Relaxed structures: PbBi2Te2Se2

A uniaxial stress strained PbBi2Te2Se2 along [100]. Positive strain is tensile. Indices refer to the conventional cell of the ordered crystal (P2/m). On the hexagonal axes of the simpler crystal in which Te and Se aren't told apart, [100] is of the type <10-10>. The atoms and the rest of the lattice relaxed, so that the only stress is the imposed one.

PbBi2Te2Se2 (P2/m), -3% uniaxial strain along [100], relaxed in r2SCAN+rVV10 (VASP):
{"group": "P2/m", "cell": {"a": 7.223, "b": 4.364, "c": 14.448, "beta": 102.31}, "sites": [["Bi", "2m", 0.4254, 0, 0.2705], ["Bi", "2n", 0.0596, 0.5, 0.7129], ["Pb", "1a", 0, 0, 0], ["Pb", "1e", 0.5, 0.5, 0], ["Se", "2n", 0.214, 0.5, 0.1338], ["Se", "2n", 0.368, 0.5, 0.6222], ["Te", "2m", 0.1604, 0, 0.4107], ["Te", "2m", 0.2777, 0, 0.8605]]}

PbBi2Te2Se2 (P2/m), -3% uniaxial strain along [100], relaxed in rev-vdW-DF2 (VASP):
{"group": "P2/m", "cell": {"a": 7.259, "b": 4.382, "c": 14.28, "beta": 102.26}, "sites": [["Bi", "2m", 0.4254, 0, 0.2741], ["Bi", "2n", 0.0584, 0.5, 0.7094], ["Pb", "1a", 0, 0, 0], ["Pb", "1e", 0.5, 0.5, 0], ["Se", "2n", 0.2134, 0.5, 0.136], ["Se", "2n", 0.368, 0.5, 0.6158], ["Te", "2m", 0.1611, 0, 0.4171], ["Te", "2m", 0.2775, 0, 0.8585]]}

PbBi2Te2Se2 (P2/m), -1.5% uniaxial strain along [100], relaxed in r2SCAN+rVV10 (VASP):
{"group": "P2/m", "cell": {"a": 7.334, "b": 4.344, "c": 14.344, "beta": 101.83}, "sites": [["Bi", "2m", 0.4257, 0, 0.2712], ["Bi", "2n", 0.0615, 0.5, 0.7133], ["Pb", "1a", 0, 0, 0], ["Pb", "1e", 0.5, 0.5, 0], ["Se", "2n", 0.2138, 0.5, 0.1343], ["Se", "2n", 0.3686, 0.5, 0.6216], ["Te", "2m", 0.1577, 0, 0.41], ["Te", "2m", 0.2788, 0, 0.8609]]}

PbBi2Te2Se2 (P2/m), -1.5% uniaxial strain along [100], relaxed in rev-vdW-DF2 (VASP):
{"group": "P2/m", "cell": {"a": 7.371, "b": 4.363, "c": 14.178, "beta": 101.84}, "sites": [["Bi", "2m", 0.4264, 0, 0.2749], ["Bi", "2n", 0.0595, 0.5, 0.7098], ["Pb", "1a", 0, 0, 0], ["Pb", "1e", 0.5, 0.5, 0], ["Se", "2n", 0.2135, 0.5, 0.1366], ["Se", "2n", 0.3677, 0.5, 0.6151], ["Te", "2m", 0.1591, 0, 0.4165], ["Te", "2m", 0.2783, 0, 0.8589]]}

PbBi2Te2Se2 (P2/m), +1.5% uniaxial strain along [100], relaxed in r2SCAN+rVV10 (VASP):
{"group": "P2/m", "cell": {"a": 7.557, "b": 4.312, "c": 14.135, "beta": 101.06}, "sites": [["Bi", "2m", 0.4268, 0, 0.2726], ["Bi", "2n", 0.0637, 0.5, 0.7137], ["Pb", "1a", 0, 0, 0], ["Pb", "1e", 0.5, 0.5, 0], ["Se", "2n", 0.2135, 0.5, 0.1354], ["Se", "2n", 0.3692, 0.5, 0.6206], ["Te", "2m", 0.1539, 0, 0.4091], ["Te", "2m", 0.2802, 0, 0.8615]]}

PbBi2Te2Se2 (P2/m), +1.5% uniaxial strain along [100], relaxed in rev-vdW-DF2 (VASP):
{"group": "P2/m", "cell": {"a": 7.596, "b": 4.331, "c": 13.958, "beta": 101.12}, "sites": [["Bi", "2m", 0.428, 0, 0.2767], ["Bi", "2n", 0.0613, 0.5, 0.7103], ["Pb", "1a", 0, 0, 0], ["Pb", "1e", 0.5, 0.5, 0], ["Se", "2n", 0.2134, 0.5, 0.1378], ["Se", "2n", 0.3675, 0.5, 0.6136], ["Te", "2m", 0.1559, 0, 0.4159], ["Te", "2m", 0.2797, 0, 0.8594]]}

PbBi2Te2Se2 (P2/m), +3% uniaxial strain along [100], relaxed in r2SCAN+rVV10 (VASP):
{"group": "P2/m", "cell": {"a": 7.669, "b": 4.297, "c": 14.027, "beta": 100.75}, "sites": [["Bi", "2m", 0.4273, 0, 0.2734], ["Bi", "2n", 0.0646, 0.5, 0.7138], ["Pb", "1a", 0, 0, 0], ["Pb", "1e", 0.5, 0.5, 0], ["Se", "2n", 0.2131, 0.5, 0.136], ["Se", "2n", 0.3695, 0.5, 0.62], ["Te", "2m", 0.1526, 0, 0.4089], ["Te", "2m", 0.2808, 0, 0.8618]]}

PbBi2Te2Se2 (P2/m), +3% uniaxial strain along [100], relaxed in rev-vdW-DF2 (VASP):
{"group": "P2/m", "cell": {"a": 7.708, "b": 4.318, "c": 13.843, "beta": 100.79}, "sites": [["Bi", "2m", 0.4281, 0, 0.2775], ["Bi", "2n", 0.0625, 0.5, 0.7103], ["Pb", "1a", 0, 0, 0], ["Pb", "1e", 0.5, 0.5, 0], ["Se", "2n", 0.2131, 0.5, 0.1383], ["Se", "2n", 0.368, 0.5, 0.6129], ["Te", "2m", 0.1542, 0, 0.4157], ["Te", "2m", 0.2803, 0, 0.8596]]}

PbBi2Te2Se2 (P2/m), +3% uniaxial strain along [100], other dimensions held, relaxed in r2SCAN+rVV10 (VASP):
{"group": "P2/m", "cell": {"a": 7.668, "b": 4.327, "c": 14.258, "beta": 101.75}, "sites": [["Bi", "2m", 0.4333, 0, 0.2705], ["Bi", "2n", 0.0579, 0.5, 0.7166], ["Pb", "1a", 0, 0, 0], ["Pb", "1e", 0.5, 0.5, 0], ["Se", "2n", 0.2163, 0.5, 0.1344], ["Se", "2n", 0.3605, 0.5, 0.6249], ["Te", "2m", 0.1605, 0, 0.4048], ["Te", "2m", 0.2781, 0, 0.8631]]}

PbBi2Te2Se2 (P2/m), +3% uniaxial strain along [100], other dimensions held, relaxed in rev-vdW-DF2 (VASP):
{"group": "P2/m", "cell": {"a": 7.708, "b": 4.346, "c": 14.088, "beta": 101.81}, "sites": [["Bi", "2m", 0.4329, 0, 0.2745], ["Bi", "2n", 0.0572, 0.5, 0.7126], ["Pb", "1a", 0, 0, 0], ["Pb", "1e", 0.5, 0.5, 0], ["Se", "2n", 0.2158, 0.5, 0.1367], ["Se", "2n", 0.3602, 0.5, 0.6178], ["Te", "2m", 0.1612, 0, 0.4119], ["Te", "2m", 0.278, 0, 0.8608]]}
